Crystal record: WCr4Mo2 (R-3m)

This crystal was derived from VMo6 (R-3m) by replacing 66.7% of the Mo by Cr in an ordered pattern, then replacing V by W.

VASP relaxed the cell in r2SCAN, with PBE PAW potentials (Cr, Mo_sv, W_sv), a 500 eV cutoff, Gaussian smearing of 0.1 eV. That geometry also served for LDA (GPAW). A copy was also relaxed with PBEsol (VASP) and the machine-learned potential MACE-MPA-0.

Computing times, on virtual CPUs of a shared Intel Xeon server
Method | k-points | One run
r2SCAN (VASP) | 10×10×10 | not given
r2SCAN (GPAW) | 10×10×10 | 13 min on 8 CPUs
PBEsol (VASP) | 10×10×10 | not given
LDA (GPAW) | 10×10×10 | 5.9 min on 4 CPUs
LAK (VASP) | 10×10×10 | not given
MACE-MPA-0 | n/a | under 1 s on 1 CPU
One run is the wall time to compute the 7-atom cell from scratch, at fixed geometry with those k-points, plus any analysis of its bands, orbitals and charges, which differs between methods.

The properties listed below are for a state with no moment on Cr. The density of states is a broadened average over interpolated bands, and can be 20% or more from the value at the Fermi level itself.

The crystal is trigonal (R-3m). Its primitive cell in POSCAR format:
WCr4Mo2
1.0
-4.2254 0 0
2.1127 -3.6593 0
2.1127 1.2198 6.0165
W Cr Mo
1 4 2
Direct
0 0 0
0.29 0.145 0.435
0.71 0.855 0.565
0.5681 0.284 0.8521
0.4319 0.716 0.1479
0.8565 0.4282 0.2847
0.1435 0.5718 0.7153

Property | r2SCAN | PBEsol | MACE-MPA-0 | LDA
Formation energy (eV/atom) | 0.236 | 0.076 | 0.080 | n/a
Volume per atom (Å³) | 13.29 | 13.08 | 13.65 | n/a
Bulk modulus (GPa) | n/a | n/a | 286 | n/a
Density of states at E_F (states/eV per atom) | 0.61 | 0.68 | n/a | 0.71

It has no band gap in r2SCAN, and the states at the Fermi level are mainly Cr d.

At 0 K, MACE-MPA-0 finds no imaginary vibration in a supercell of 56 atoms. In r2SCAN it is unstable against its elements.